Relaxed structures: Hf2TiIrO8

Biaxial strain was applied to Hf2TiIrO8 in the (001) plane. Positive strain is tensile. Indices refer to the conventional cell of the ordered crystal (C2/m). The atoms and the rest of the lattice relaxed, so that the only stress is the imposed one.

Hf2TiIrO8 (C2/m), spin-polarized, relaxed in PBEsol (VASP):
{"group": "C2/m", "cell": {"a": 9.388, "b": 6.269, "c": 4.69, "beta": 90.54}, "sites": [["Hf", "4f", 0.25, 0.25, 0.5], ["Ir", "2a", 0, 0, 0], ["O", "4i", 0.149, 0, 0.2972], ["O", "4i", 0.1506, 0.5, 0.2985], ["O", "8j", 0.0932, 0.2561, 0.8115], ["Ti", "2b", 0, 0.5, 0]]}

Hf2TiIrO8 (C2/m), -1.5% biaxial strain in the (001) plane, spin-polarized, relaxed in r2SCAN (VASP):
{"group": "C2/m", "cell": {"a": 9.262, "b": 6.202, "c": 4.796, "beta": 90.56}, "sites": [["Hf", "4f", 0.25, 0.25, 0.5], ["Ir", "2a", 0, 0, 0], ["O", "4i", 0.1444, 0, 0.3046], ["O", "4i", 0.1482, 0.5, 0.3016], ["O", "8j", 0.0975, 0.2579, 0.8153], ["Ti", "2b", 0, 0.5, 0]]}

Hf2TiIrO8 (C2/m), -1.5% biaxial strain in the (001) plane, spin-polarized, relaxed in PBEsol (VASP):
{"group": "C2/m", "cell": {"a": 9.247, "b": 6.175, "c": 4.788, "beta": 90.54}, "sites": [["Hf", "4f", 0.25, 0.25, 0.5], ["Ir", "2a", 0, 0, 0], ["O", "4i", 0.1446, 0, 0.3031], ["O", "4i", 0.1475, 0.5, 0.3023], ["O", "8j", 0.0972, 0.2567, 0.8165], ["Ti", "2b", 0, 0.5, 0]]}

Hf2TiIrO8 (C2/m), -3% biaxial strain in the (001) plane, spin-polarized, relaxed in r2SCAN (VASP):
{"group": "C2/m", "cell": {"a": 9.121, "b": 6.108, "c": 4.887, "beta": 90.57}, "sites": [["Hf", "4f", 0.25, 0.25, 0.5], ["Ir", "2a", 0, 0, 0], ["O", "4i", 0.1393, 0, 0.3108], ["O", "4i", 0.1442, 0.5, 0.3066], ["O", "8j", 0.1022, 0.2584, 0.821], ["Ti", "2b", 0, 0.5, 0]]}

Hf2TiIrO8 (C2/m), -3% biaxial strain in the (001) plane, spin-polarized, relaxed in PBEsol (VASP):
{"group": "C2/m", "cell": {"a": 9.106, "b": 6.081, "c": 4.882, "beta": 90.56}, "sites": [["Hf", "4f", 0.25, 0.25, 0.5], ["Ir", "2a", 0, 0, 0], ["O", "4i", 0.1394, 0, 0.3095], ["O", "4i", 0.1435, 0.5, 0.3072], ["O", "8j", 0.1022, 0.2571, 0.8223], ["Ti", "2b", 0, 0.5, 0]]}

Hf2TiIrO8 (C2/m), -4.5% biaxial strain in the (001) plane, spin-polarized, relaxed in r2SCAN (VASP):
{"group": "C2/m", "cell": {"a": 8.98, "b": 6.014, "c": 4.972, "beta": 90.57}, "sites": [["Hf", "4f", 0.25, 0.25, 0.5], ["Ir", "2a", 0, 0, 0], ["O", "4i", 0.1343, 0, 0.3162], ["O", "4i", 0.14, 0.5, 0.3112], ["O", "8j", 0.1071, 0.2586, 0.8262], ["Ti", "2b", 0, 0.5, 0]]}

Hf2TiIrO8 (C2/m), -4.5% biaxial strain in the (001) plane, spin-polarized, relaxed in PBEsol (VASP):
{"group": "C2/m", "cell": {"a": 8.966, "b": 5.987, "c": 4.97, "beta": 90.57}, "sites": [["Hf", "4f", 0.25, 0.25, 0.5], ["Ir", "2a", 0, 0, 0], ["O", "4i", 0.1343, 0, 0.3152], ["O", "4i", 0.1391, 0.5, 0.3117], ["O", "8j", 0.1074, 0.2573, 0.8276], ["Ti", "2b", 0, 0.5, 0]]}

Hf2TiIrO8 (C2/m), -4.5% biaxial strain in the (001) plane, other dimensions held, spin-polarized, relaxed in r2SCAN (VASP):
{"group": "C2/m", "cell": {"a": 8.98, "b": 6.014, "c": 4.701, "beta": 90.55}, "sites": [["Hf", "4f", 0.25, 0.25, 0.5], ["Ir", "2a", 0, 0, 0], ["O", "4i", 0.1297, 0, 0.3301], ["O", "4i", 0.1334, 0.5, 0.323], ["O", "8j", 0.1119, 0.258, 0.839], ["Ti", "2b", 0, 0.5, 0]]}

Hf2TiIrO8 (C2/m), -4.5% biaxial strain in the (001) plane, other dimensions held, spin-polarized, relaxed in PBEsol (VASP):
{"group": "C2/m", "cell": {"a": 8.966, "b": 5.987, "c": 4.69, "beta": 90.52}, "sites": [["Hf", "4f", 0.25, 0.25, 0.5], ["Ir", "2a", 0, 0, 0], ["O", "4i", 0.1287, 0, 0.331], ["O", "4i", 0.1314, 0.5, 0.3258], ["O", "8j", 0.1132, 0.2569, 0.8427], ["Ti", "2b", 0, 0.5, 0]]}
